Relaxed structures from a DFT study of Co on Ga's site in Ga2O3 (C2/m); octahedral Ga site, neutral

They can include metastable forms, forms that only their symmetry keeps from distorting, and reference structures, such as a clean host or a free molecule. Many lattices were held, and may come from another functional.

A supercell with the defect (1 Co, 35 Ga and 54 O atoms), relaxed in r2SCAN:
90
Lattice="0 9.1397 0 7.5287 4.5699 -5.651 -10.8849 0 -5.6579" pbc="T T T"
O -3.637 6.083 -9.931
O -3.648 9.139 -9.933
O -3.638 12.196 -9.932
Ga -2.619 4.569 -9.627
Ga -2.653 7.614 -9.64
Ga -2.653 10.665 -9.64
O -5.918 4.571 -9.106
O 0.215 6.04 -9.144
O -5.913 7.618 -9.101
O 0.204 9.141 -9.101
O -5.912 10.663 -9.101
O 0.215 12.241 -9.144
O -2.179 7.613 -7.862
O -2.179 10.665 -7.862
O -2.192 4.569 -7.845
Ga 0.678 6.075 -7.357
Ga 0.679 12.206 -7.356
Ga -5.453 4.57 -7.326
Ga -5.452 7.626 -7.319
Ga 0.682 9.141 -7.323
Ga -5.451 10.654 -7.318
O 1.67 7.607 -7.053
O 1.671 10.675 -7.053
O -4.462 3.043 -7.029
O 1.683 4.571 -7.015
O -4.463 6.098 -7.029
O -4.445 9.14 -7.037
Ga -8.676 1.52 -6.701
Ga -2.547 3.044 -6.692
Ga -8.673 4.569 -6.704
Ga 3.596 4.57 -6.705
Ga -2.547 6.095 -6.692
Ga -8.676 7.618 -6.701
Ga 3.589 7.612 -6.704
Ga -2.538 9.139 -6.7
Ga 3.589 10.668 -6.705
O -6.787 1.482 -5.992
O -0.649 3.046 -6.02
O -6.788 4.569 -6.013
O 5.489 4.57 -6.012
O -0.648 6.093 -6.019
O 5.491 7.616 -6.012
O -6.787 7.657 -5.991
O -0.651 9.14 -6.008
O 5.491 10.664 -6.012
O -8.845 3.044 -5.304
O -2.71 4.57 -5.292
O -8.844 6.095 -5.303
O 3.434 6.097 -5.299
O -2.719 7.619 -5.292
O -8.803 9.139 -5.285
O 3.426 9.14 -5.301
O -2.72 10.66 -5.292
O 3.434 12.183 -5.299
Co -6.967 9.14 -4.696
Ga -6.961 3.035 -4.604
Ga -0.808 4.57 -4.614
Ga -6.96 6.106 -4.604
Ga 5.331 6.093 -4.607
Ga -0.818 7.615 -4.608
Ga 5.322 9.14 -4.61
Ga -0.819 10.665 -4.608
Ga 5.33 12.188 -4.607
O -5.053 3.051 -4.28
O 1.103 4.569 -4.263
O -5.053 6.088 -4.28
O 1.098 7.614 -4.278
O -5.096 9.139 -4.278
O 1.098 10.664 -4.279
Ga -4.083 1.513 -3.995
Ga 2.099 3.044 -3.985
Ga -4.05 4.57 -3.986
Ga 2.1 6.094 -3.985
Ga -4.082 7.626 -3.995
Ga 2.09 9.139 -3.986
O -1.165 3.048 -3.449
O -1.165 6.092 -3.449
O -1.166 9.14 -3.447
O -3.584 1.521 -2.22
O 2.578 3.039 -2.204
O -3.584 4.57 -2.207
O 2.578 6.098 -2.204
O -3.584 7.619 -2.22
O 2.562 9.139 -2.207
Ga -0.698 3.046 -1.67
Ga -0.698 6.093 -1.67
Ga -0.702 9.14 -1.67
O 0.299 1.521 -1.373
O 0.301 4.57 -1.38
O 0.299 7.619 -1.373

A supercell with the defect (1 Co, 63 Ga and 96 O atoms), relaxed in r2SCAN:
160
Lattice="0 -12.1863 0 10.8849 0 5.6579 -2.7817 -6.0931 11.3065" pbc="T T T"
O -0.282 -10.674 1.378
O -0.294 -7.618 1.377
O -0.294 -4.569 1.377
O -0.281 -1.512 1.377
Ga 0.738 -12.186 1.681
Ga 0.701 -9.142 1.668
Ga 0.701 -6.093 1.669
Ga 0.702 -3.044 1.668
O 3.572 -10.718 2.163
O 3.567 -7.625 2.209
O 3.568 -4.561 2.208
O 3.572 -1.468 2.163
O 1.177 -9.14 3.445
O 1.17 -6.093 3.448
O 1.177 -3.046 3.445
O 1.174 -12.186 3.46
Ga 4.038 -10.683 3.949
Ga 4.038 -1.503 3.949
Ga 4.041 -7.621 3.987
Ga 4.041 -4.565 3.987
O 5.043 -12.186 4.29
O 5.03 -9.154 4.256
O 5.035 -6.093 4.275
O 5.03 -3.032 4.256
Ga 0.816 -13.711 4.612
Ga 6.952 -12.186 4.606
Ga 0.816 -10.661 4.612
Ga 6.946 -9.146 4.605
Ga 0.814 -7.616 4.608
Ga 6.949 -6.093 4.608
Ga 0.814 -4.569 4.608
Ga 6.946 -3.04 4.605
O 2.713 -13.709 5.285
O 8.845 -12.186 5.299
O 2.713 -10.663 5.285
O 8.846 -9.142 5.299
O 2.707 -7.615 5.301
O 8.844 -6.093 5.298
O 2.707 -4.571 5.301
O 8.846 -3.044 5.299
O 0.65 -12.186 6.013
O 6.79 -10.661 6.011
O 0.65 -9.139 6.011
O 6.783 -7.619 6.011
O 0.646 -6.093 6.012
O 6.783 -4.567 6.011
O 0.65 -3.047 6.011
O 6.79 -1.525 6.011
Ga 2.549 -12.186 6.689
Ga 8.686 -10.666 6.703
Ga 2.546 -9.14 6.698
Ga 8.677 -7.618 6.701
Ga 2.539 -6.094 6.705
Ga 8.677 -4.569 6.701
Ga 2.546 -3.047 6.698
Ga 8.686 -1.521 6.703
O -1.683 -13.711 7.036
O 4.456 -12.186 7.037
O -1.683 -10.662 7.036
O 4.456 -9.138 7.03
O -1.688 -7.619 7.033
O 4.453 -6.093 7.036
O -1.688 -4.568 7.033
O 4.456 -3.048 7.03
Ga -0.685 -15.235 7.325
Ga 5.452 -13.71 7.321
Ga -0.685 -12.186 7.324
Ga 5.452 -10.662 7.321
Ga -0.685 -9.138 7.325
Ga 5.451 -7.615 7.328
Ga -0.694 -6.093 7.321
Ga 5.451 -4.571 7.327
O 2.189 -13.709 7.855
O 8.322 -12.187 7.865
O 2.189 -10.664 7.855
O 8.328 -9.143 7.863
O 2.184 -7.617 7.867
O 8.32 -6.093 7.863
O 2.184 -4.57 7.867
O 8.328 -3.044 7.863
O -0.206 -15.238 9.104
O 5.912 -13.712 9.103
O -0.215 -12.186 9.102
O 5.912 -10.66 9.103
O -0.206 -9.134 9.104
O 5.919 -7.617 9.106
O -0.224 -6.093 9.1
O 5.919 -4.569 9.106
Ga 2.649 -13.71 9.636
Ga 8.793 -12.186 9.643
Ga 2.649 -10.663 9.636
Ga 8.787 -9.139 9.645
Ga 2.652 -7.608 9.647
Ga 8.788 -6.093 9.642
Ga 2.651 -4.579 9.647
Ga 8.787 -3.047 9.645
O 3.64 -15.237 9.934
O 9.787 -13.711 9.935
O 3.645 -12.187 9.933
O 9.787 -10.661 9.935
O 3.64 -9.136 9.934
O 9.786 -7.616 9.933
O 3.656 -6.093 9.931
O 9.786 -4.57 9.933
Ga -0.574 -16.758 10.264
Ga 5.555 -15.234 10.267
Ga -0.572 -13.71 10.263
Ga 5.559 -12.186 10.262
Ga -0.572 -10.661 10.263
Ga 5.555 -9.139 10.268
Ga -0.573 -7.613 10.264
Ga 5.563 -6.093 10.269
O 1.315 -16.797 10.972
O 7.449 -15.234 10.956
O 1.315 -13.717 10.951
O 7.454 -12.186 10.954
O 1.315 -10.656 10.951
O 7.449 -9.138 10.956
O 1.316 -7.575 10.972
O 7.452 -6.093 10.957
O -0.743 -15.236 11.662
O 5.393 -13.71 11.668
O -0.741 -12.186 11.666
O 5.392 -10.663 11.668
O -0.743 -9.136 11.661
O 5.382 -7.613 11.674
O -0.699 -6.093 11.679
O 5.382 -4.574 11.674
Co 1.137 -6.093 12.267
Ga 1.144 -15.25 12.359
Ga 7.288 -13.71 12.358
Ga 1.146 -12.186 12.358
Ga 7.288 -10.663 12.358
Ga 1.144 -9.122 12.358
Ga 7.279 -7.618 12.362
Ga 7.279 -4.569 12.362
O 3.052 -15.229 12.683
O 3.056 -12.186 12.69
O 3.052 -9.143 12.683
O 3.007 -6.093 12.688
Ga 4.021 -16.767 12.971
Ga 4.053 -13.711 12.977
Ga 4.053 -10.661 12.977
Ga 4.021 -7.605 12.971
O 6.934 -15.232 13.521
O 6.932 -12.187 13.519
O 6.934 -9.142 13.521
O 6.935 -6.094 13.52
O 4.521 -16.76 14.746
O 4.521 -7.613 14.746
O 4.521 -13.712 14.756
O 4.521 -10.661 14.756
Ga 7.403 -15.234 15.298
Ga 7.404 -12.186 15.297
Ga 7.404 -9.139 15.298
Ga 7.401 -6.093 15.297
O 8.401 -16.759 15.593
O 8.401 -13.71 15.586
O 8.402 -10.662 15.586
O 8.401 -7.614 15.593

A supercell with the defect (1 Co, 35 Ga and 54 O atoms), relaxed in HSE06:
90
Lattice="0 9.1259 0 7.529 4.563 -5.6313 -10.8985 0 -5.6559" pbc="T T T"
O -3.648 6.074 -9.918
O -3.658 9.126 -9.92
O -3.648 12.177 -9.918
Ga -2.639 4.563 -9.613
Ga -2.673 7.603 -9.625
Ga -2.673 10.648 -9.625
O -5.912 4.563 -9.086
O 0.233 6.026 -9.121
O -5.907 7.606 -9.081
O 0.214 9.127 -9.075
O -5.907 10.647 -9.081
O 0.233 12.227 -9.121
O -2.209 7.602 -7.85
O -2.209 10.65 -7.85
O -2.223 4.563 -7.834
Ga -5.457 4.563 -7.31
Ga 0.678 6.065 -7.336
Ga -5.456 7.615 -7.302
Ga 0.682 9.127 -7.3
Ga -5.455 10.638 -7.302
Ga 0.679 12.188 -7.336
O -4.477 3.038 -7.013
O 1.674 4.564 -6.993
O -4.477 6.089 -7.013
O 1.66 7.595 -7.031
O -4.457 9.126 -7.022
O 1.661 10.659 -7.031
Ga -8.69 1.518 -6.696
Ga -2.557 3.039 -6.683
Ga -8.685 4.563 -6.701
Ga 3.589 4.563 -6.689
Ga -2.557 6.086 -6.682
Ga -8.69 7.607 -6.696
Ga 3.582 7.6 -6.689
Ga -2.548 9.126 -6.69
Ga 3.582 10.652 -6.689
O -6.799 1.472 -5.99
O -0.659 3.042 -6.017
O -6.803 4.563 -6.015
O 5.484 4.563 -6.003
O -0.658 6.083 -6.016
O 5.486 7.604 -6.002
O -6.799 7.654 -5.99
O -0.662 9.126 -6.003
O 5.486 10.648 -6.002
O -8.854 3.038 -5.289
O -2.717 4.563 -5.273
O -8.853 6.088 -5.289
O 3.432 6.088 -5.274
O -2.727 7.607 -5.274
O -8.808 9.126 -5.267
O 3.424 9.126 -5.276
O -2.727 10.644 -5.273
O 3.433 12.164 -5.274
Co -6.974 9.126 -4.694
Ga -6.971 3.028 -4.594
Ga -0.814 4.563 -4.601
Ga -6.971 6.099 -4.594
Ga 5.33 6.083 -4.588
Ga -0.824 7.603 -4.595
Ga 5.321 9.126 -4.591
Ga -0.825 10.648 -4.595
Ga 5.33 12.169 -4.588
O -5.061 3.047 -4.28
O 1.101 4.562 -4.257
O -5.061 6.079 -4.28
O 1.095 7.603 -4.271
O -5.104 9.126 -4.282
O 1.095 10.647 -4.271
Ga -4.1 1.51 -3.994
Ga 2.087 3.039 -3.978
Ga -4.066 4.563 -3.985
Ga 2.087 6.085 -3.978
Ga -4.1 7.615 -3.995
Ga 2.079 9.125 -3.978
O -1.15 3.044 -3.437
O -1.15 6.082 -3.437
O -1.151 9.126 -3.435
O -3.612 1.518 -2.222
O 2.557 3.034 -2.201
O -3.611 4.563 -2.21
O 2.557 6.09 -2.201
O -3.612 7.608 -2.222
O 2.539 9.125 -2.203
Ga -0.693 3.042 -1.661
Ga -0.692 6.084 -1.661
Ga -0.697 9.126 -1.662
O 0.295 1.519 -1.365
O 0.298 4.563 -1.371
O 0.295 7.608 -1.364

A supercell with the defect (1 Co, 35 Ga and 54 O atoms), relaxed in PBEsol:
90
Lattice="0 9.148 0 7.5225 4.574 -5.6366 -10.8866 0 -5.6577" pbc="T T T"
O -3.642 6.086 -9.918
O -3.655 9.147 -9.919
O -3.641 12.209 -9.918
Ga -2.622 4.574 -9.612
Ga -2.664 7.621 -9.626
Ga -2.664 10.674 -9.626
O -5.932 4.575 -9.095
O 0.199 6.036 -9.137
O -5.926 7.625 -9.089
O 0.186 9.149 -9.084
O -5.924 10.674 -9.089
O 0.2 12.263 -9.137
O -2.177 7.619 -7.851
O -2.176 10.675 -7.851
O -2.192 4.574 -7.832
Ga 0.673 6.078 -7.351
Ga 0.674 12.22 -7.351
Ga -5.455 4.575 -7.319
Ga -5.455 7.635 -7.309
Ga 0.679 9.149 -7.31
Ga -5.454 10.662 -7.308
O -4.47 3.045 -7.021
O 1.674 4.575 -6.999
O -4.471 6.105 -7.021
O 1.661 7.612 -7.044
O -4.448 9.148 -7.031
O 1.661 10.686 -7.045
Ga -8.678 1.521 -6.701
Ga -2.553 3.046 -6.685
Ga -8.675 4.573 -6.703
Ga 3.589 4.574 -6.695
Ga -2.553 6.101 -6.685
Ga -8.678 7.625 -6.7
Ga 3.581 7.617 -6.695
Ga -2.541 9.147 -6.694
Ga 3.581 10.678 -6.695
O -6.79 1.472 -5.979
O -0.653 3.048 -6.012
O -6.791 4.573 -6.007
O 5.483 4.574 -5.998
O -0.653 6.098 -6.01
O 5.485 7.622 -5.997
O -6.79 7.675 -5.978
O -0.656 9.147 -5.996
O 5.485 10.674 -5.997
O -8.849 3.048 -5.303
O -2.715 4.574 -5.285
O -8.848 6.101 -5.302
O 3.428 6.103 -5.288
O -2.727 7.627 -5.285
O -8.793 9.148 -5.279
O 3.418 9.148 -5.291
O -2.728 10.669 -5.285
O 3.428 12.194 -5.288
Co -6.97 9.148 -4.699
Ga -6.965 3.037 -4.596
Ga -0.811 4.574 -4.604
Ga -6.965 6.113 -4.596
Ga 5.326 6.098 -4.591
Ga -0.824 7.621 -4.597
Ga 5.315 9.149 -4.594
Ga -0.824 10.675 -4.597
Ga 5.326 12.2 -4.591
O -5.057 3.055 -4.276
O 1.1 4.573 -4.251
O -5.057 6.092 -4.276
O 1.094 7.62 -4.269
O -5.11 9.148 -4.275
O 1.094 10.673 -4.27
Ga -4.096 1.513 -3.992
Ga 2.093 3.046 -3.976
Ga -4.056 4.574 -3.981
Ga 2.093 6.1 -3.976
Ga -4.096 7.635 -3.993
Ga 2.081 9.147 -3.977
O -1.174 3.052 -3.443
O -1.174 6.097 -3.442
O -1.175 9.149 -3.441
O -3.581 1.521 -2.221
O 2.586 3.041 -2.199
O -3.58 4.573 -2.206
O 2.585 6.104 -2.198
O -3.581 7.626 -2.221
O 2.566 9.147 -2.203
Ga -0.696 3.05 -1.667
Ga -0.695 6.099 -1.667
Ga -0.701 9.148 -1.668
O 0.297 1.522 -1.371
O 0.3 4.575 -1.378
O 0.297 7.627 -1.37
